Relaxed structures: GeSi5

One point defect at a time was put into GeSi5: Ge vacancy (site 1 of 2); Si-on-Ge antisite (site 1 of 2); H interstitial. The perfect cell has 48 atoms. Its lattice was held, and the atoms relaxed.

GeSi5 (R3), relaxed in r2SCAN:
{"group": "R3", "cell": {"a": 6.677, "c": 19.137}, "sites": [["Ge", "3a", 0, 0, 0.1873], ["Ge", "3a", 0, 0, 0.8549], ["Si", "3a", 0, 0, 0.3131], ["Si", "3a", 0, 0, 0.521], ["Si", "3a", 0, 0, 0.6454], ["Si", "3a", 0, 0, 0.9809], ["Si", "9b", 0.0001, 0.6657, 0.021], ["Si", "9b", 0.0008, 0.6715, 0.4781]]}

A neutral Ge vacancy (site 1 of 2) in GeSi5 (R3), 48-atom cell, spin-polarized, relaxed in r2SCAN:
{"group": "R3", "cell": {"a": 13.354, "c": 19.137}, "sites": [["Ge", "3a", 0, 0, 0.1468], ["Ge", "9b", 0.0005, 0.4995, 0.8124], ["Ge", "9b", 0.1701, 0.3409, 0.4791], ["Si", "3a", 0, 0, 0.0216], ["Si", "3a", 0, 0, 0.3543], ["Si", "3a", 0, 0, 0.4788], ["Si", "3a", 0, 0, 0.6874], ["Si", "9b", 0, 0.6667, 0.6456], ["Si", "9b", 0.0008, 0.1666, 0.6462], ["Si", "9b", 0.0014, 0.5007, 0.6863], ["Si", "9b", 0.0022, 0.6688, 0.855], ["Si", "9b", 0.0025, 0.1509, 0.8537], ["Si", "9b", 0.0025, 0.1676, 0.5219], ["Si", "9b", 0.0073, 0.5036, 0.479], ["Si", "9b", 0.1654, 0.0002, 0.9775], ["Si", "9b", 0.1656, 0.4938, 0.8558], ["Si", "9b", 0.1664, 0.4989, 0.9795], ["Si", "9b", 0.1668, 0.3339, 0.353], ["Si", "9b", 0.1669, 0.8328, 0.6877]]}

A neutral Ge vacancy (site 1 of 2) in GeSi5 (R3), 48-atom cell, spin-polarized, relaxed in PBEsol (doubtful):
{"group": "R3", "cell": {"a": 13.332, "c": 19.093}, "sites": [["Ge", "3a", 0, 0, 0.1484], ["Ge", "9b", 0.0003, 0.4993, 0.8117], ["Ge", "9b", 0.1721, 0.3467, 0.4794], ["Si", "3a", 0, 0, 0.0233], ["Si", "3a", 0, 0, 0.3533], ["Si", "3a", 0, 0, 0.4778], ["Si", "3a", 0, 0, 0.7039], ["Si", "9b", 0.0006, 0.4997, 0.3531], ["Si", "9b", 0.0006, 0.6642, 0.5213], ["Si", "9b", 0.0008, 0.6669, 0.3122], ["Si", "9b", 0.0013, 0.1607, 0.647], ["Si", "9b", 0.0023, 0.1312, 0.8515], ["Si", "9b", 0.0028, 0.5016, 0.6854], ["Si", "9b", 0.0038, 0.1688, 0.5226], ["Si", "9b", 0.0134, 0.5061, 0.4783], ["Si", "9b", 0.1638, 0.4899, 0.856], ["Si", "9b", 0.1641, 0.0008, 0.976], ["Si", "9b", 0.1651, 0.4978, 0.9796], ["Si", "9b", 0.1671, 0.3363, 0.3528]]}

A neutral Si-on-Ge antisite (site 1 of 2) in GeSi5 (R3), 48-atom cell, relaxed in r2SCAN:
{"group": "R3", "cell": {"a": 13.354, "c": 19.137}, "sites": [["Ge", "3a", 0, 0, 0.1452], ["Ge", "9b", 0.1665, 0.3334, 0.146], ["Ge", "9b", 0.1669, 0.833, 0.4785], ["Si", "3a", 0, 0, 0.0193], ["Si", "3a", 0, 0, 0.3545], ["Si", "3a", 0, 0, 0.479], ["Si", "3a", 0, 0, 0.6886], ["Si", "3a", 0, 0, 0.8128], ["Si", "9b", 0, 0.5, 0.0191], ["Si", "9b", 0.0001, 0.1669, 0.9787], ["Si", "9b", 0.0001, 0.6671, 0.979], ["Si", "9b", 0.0002, 0.5, 0.6868], ["Si", "9b", 0.0002, 0.6645, 0.5218], ["Si", "9b", 0.0005, 0.1664, 0.646], ["Si", "9b", 0.0006, 0.5003, 0.4789], ["Si", "9b", 0.0007, 0.1649, 0.5221], ["Si", "9b", 0.0021, 0.1667, 0.8546], ["Si", "9b", 0.1668, 0.3335, 0.6877], ["Si", "9b", 0.1668, 0.0006, 0.3124], ["Si", "9b", 0.1669, 0.4975, 0.8552]]}

A neutral Si-on-Ge antisite (site 1 of 2) in GeSi5 (R3), 48-atom cell, relaxed in PBEsol:
{"group": "R3", "cell": {"a": 13.332, "c": 19.093}, "sites": [["Ge", "3a", 0, 0, 0.1451], ["Ge", "9b", 0.1665, 0.3334, 0.1461], ["Ge", "9b", 0.1669, 0.8329, 0.4784], ["Si", "3a", 0, 0, 0.0191], ["Si", "3a", 0, 0, 0.3545], ["Si", "3a", 0, 0, 0.479], ["Si", "3a", 0, 0, 0.6887], ["Si", "3a", 0, 0, 0.8129], ["Si", "9b", 0, 0.5, 0.0189], ["Si", "9b", 0.0001, 0.6672, 0.979], ["Si", "9b", 0.0001, 0.1669, 0.9787], ["Si", "9b", 0.0002, 0.5, 0.6867], ["Si", "9b", 0.0003, 0.6644, 0.5218], ["Si", "9b", 0.0005, 0.1663, 0.6461], ["Si", "9b", 0.0007, 0.5004, 0.4788], ["Si", "9b", 0.0008, 0.1648, 0.5221], ["Si", "9b", 0.0022, 0.1668, 0.8546], ["Si", "9b", 0.1667, 0.3335, 0.6877], ["Si", "9b", 0.1668, 0.0007, 0.3124], ["Si", "9b", 0.167, 0.4974, 0.8553]]}

A neutral H interstitial in GeSi5 (R3), 48-atom cell, relaxed in r2SCAN:
49
Lattice="6.677 3.855 -6.379 0 7.7099 6.379 6.677 -3.855 6.379" pbc="T T T"
Si 9.974 1.86 -2.861
Si 3.325 1.901 -2.791
Ge 6.665 3.833 -2.809
Si 6.695 7.696 -2.773
Si 9.801 1.568 -0.543
Si 3.328 1.909 -0.409
Si 6.663 3.838 -0.402
Si 6.68 7.688 -0.404
H 10.564 2.88 -0.018
Si 11.125 -0.099 0.41
Si 4.405 -0.02 0.414
Si 1.106 1.909 0.399
Si 7.695 1.884 0.398
Si 4.443 3.829 0.389
Si 7.775 5.758 0.407
Si 4.461 7.679 0.387
Si 7.77 9.614 0.384
Si 7.778 9.604 2.741
Si 4.414 -0.055 2.795
Si 11.094 -0.05 2.769
Si 1.089 1.936 2.767
Si 7.762 1.933 2.76
Si 4.471 3.834 2.758
Si 11.179 3.879 2.831
Si 7.759 5.739 2.772
Si 4.424 7.715 2.756
Ge 6.668 -0.021 3.577
Ge 3.329 1.91 3.588
Ge 10.009 1.917 3.56
Si 6.665 3.833 3.577
Ge 3.329 5.766 3.58
Ge 9.993 5.782 3.604
Ge 6.65 7.684 3.595
Si 6.756 0.01 5.976
Si 10.034 1.911 5.986
Si 3.311 1.991 5.99
Si 6.671 3.833 5.959
Si 9.996 5.724 6.001
Si 3.311 5.784 5.989
Si 6.619 7.663 6.007
Si 7.819 1.933 6.772
Si 4.449 3.881 6.756
Si 7.775 5.755 6.778
Si 4.663 0.341 6.913
Si 7.77 1.886 9.139
Si 4.436 3.84 9.114
Si 7.808 5.756 9.147
Ge 6.663 3.832 9.964
Si 6.662 3.837 12.372

A neutral H interstitial in GeSi5 (R3), 48-atom cell, relaxed in PBEsol:
49
Lattice="6.6659 3.8486 -6.3642 0 7.6971 6.3642 6.6659 -3.8486 6.3642" pbc="T T T"
Si 9.959 1.855 -2.861
Si 3.32 1.896 -2.784
Ge 6.654 3.827 -2.803
Si 6.685 7.682 -2.766
Si 9.781 1.557 -0.544
Si 3.324 1.906 -0.408
Si 6.65 3.834 -0.4
Si 6.67 7.675 -0.403
H 10.545 2.882 -0.023
Si 11.111 -0.1 0.413
Si 4.397 -0.018 0.413
Si 1.107 1.903 0.397
Si 7.678 1.884 0.4
Si 4.435 3.822 0.387
Si 7.759 5.749 0.407
Si 4.456 7.668 0.384
Si 7.757 9.597 0.383
Si 4.416 7.703 2.748
Si 7.765 9.587 2.734
Si 4.406 -0.056 2.787
Si 11.075 -0.052 2.766
Si 1.087 1.934 2.759
Si 7.748 1.931 2.754
Si 4.464 3.828 2.751
Si 11.16 3.87 2.832
Si 7.744 5.729 2.767
Ge 6.657 -0.022 3.564
Ge 3.323 1.906 3.578
Ge 9.991 1.912 3.554
Si 6.653 3.826 3.569
Ge 3.322 5.756 3.57
Ge 9.974 5.775 3.597
Ge 6.639 7.672 3.59
Si 6.66 3.826 5.944
Si 6.752 0.006 5.959
Si 10.018 1.908 5.976
Si 3.301 1.992 5.975
Si 9.979 5.716 5.99
Si 3.305 5.776 5.977
Si 6.608 7.649 5.997
Si 4.444 3.876 6.737
Si 7.805 1.931 6.755
Si 7.762 5.745 6.761
Si 4.665 0.355 6.902
Si 7.753 1.881 9.116
Si 4.431 3.831 9.089
Si 7.797 5.745 9.125
Ge 6.652 3.824 9.941
Si 6.653 3.83 12.345
